Relaxed structures: TaC

One point defect at a time was put into strained TaC: C vacancy; Ta vacancy; N interstitial. The perfect cell has 32 atoms. Its lattice was held, and the atoms relaxed.

A neutral C vacancy in TaC (I4/mmm), under -1.6% of biaxial strain in the (001) plane, 32-atom cell, relaxed in PBEsol (Quantum ESPRESSO):
{"group": "I4/mmm", "cell": {"a": 8.744, "c": 8.933}, "sites": [["C", "2b", 0, 0, 0.5], ["C", "4c", 0, 0.5, 0], ["C", "8h", 0.2499, 0.2499, 0], ["C", "16n", 0, 0.2501, 0.2502], ["Ta", "4d", 0, 0.5, 0.25], ["Ta", "4e", 0, 0, 0.254], ["Ta", "8f", 0.25, 0.25, 0.25], ["Ta", "8i", 0, 0.252, 0], ["Ta", "8j", 0, 0.2501, 0.5]]}

A neutral Ta vacancy in TaC (I4/mmm), under -1.6% of biaxial strain in the (001) plane, 32-atom cell, relaxed in PBEsol (Quantum ESPRESSO):
{"group": "I4/mmm", "cell": {"a": 8.744, "c": 8.933}, "sites": [["C", "4d", 0, 0.5, 0.25], ["C", "4e", 0, 0, 0.2529], ["C", "8f", 0.25, 0.25, 0.25], ["C", "8i", 0, 0.249, 0], ["C", "8j", 0, 0.2497, 0.5], ["Ta", "2b", 0, 0, 0.5], ["Ta", "4c", 0, 0.5, 0], ["Ta", "8h", 0.2453, 0.2453, 0], ["Ta", "16n", 0, 0.2468, 0.244]]}

A neutral N interstitial in TaC (I4/mmm), under -1.6% of biaxial strain in the (001) plane, 32-atom cell, relaxed in PBEsol (Quantum ESPRESSO):
33
Lattice="6.1833 0 4.4663 0 -6.1833 -4.4663 6.1833 0 -4.4663" pbc="T T T"
C 3.115 -6.175 -6.671
Ta 4.659 -4.637 -6.703
C 6.208 -3.081 -6.67
Ta 7.793 -4.637 -6.608
C 4.673 -4.637 -4.451
C 7.747 -4.637 -4.492
Ta 6.191 -3.091 -4.491
C 10.779 -4.637 -4.431
Ta 3.191 -3.068 -4.372
C 4.662 -1.546 -4.444
Ta 6.156 -0.097 -4.361
C 1.731 -4.637 -4.27
Ta 7.831 -4.637 -2.433
C 6.177 -3.054 -2.29
Ta 4.669 -4.637 -2.225
C 3.115 -3.083 -2.204
C 9.298 -3.1 -2.205
Ta 7.732 -1.581 -2.208
Ta 1.549 -1.51 -2.208
Ta 4.62 -1.544 -2.203
Ta 10.803 -1.547 -2.203
C 6.208 -0.01 -2.204
C 9.298 -0.008 -2.204
N 6.92 -4.637 -0.687
Ta 3.106 -3.065 -0.026
C 7.755 -1.559 0.027
C 1.572 -1.532 0.027
C 4.662 -1.545 0.023
Ta 6.191 -0.001 -0.025
Ta 9.289 -0.026 -0.026
Ta 6.156 -2.994 0.106
Ta 3.191 -0.024 0.095
C 6.177 -0.038 2.176
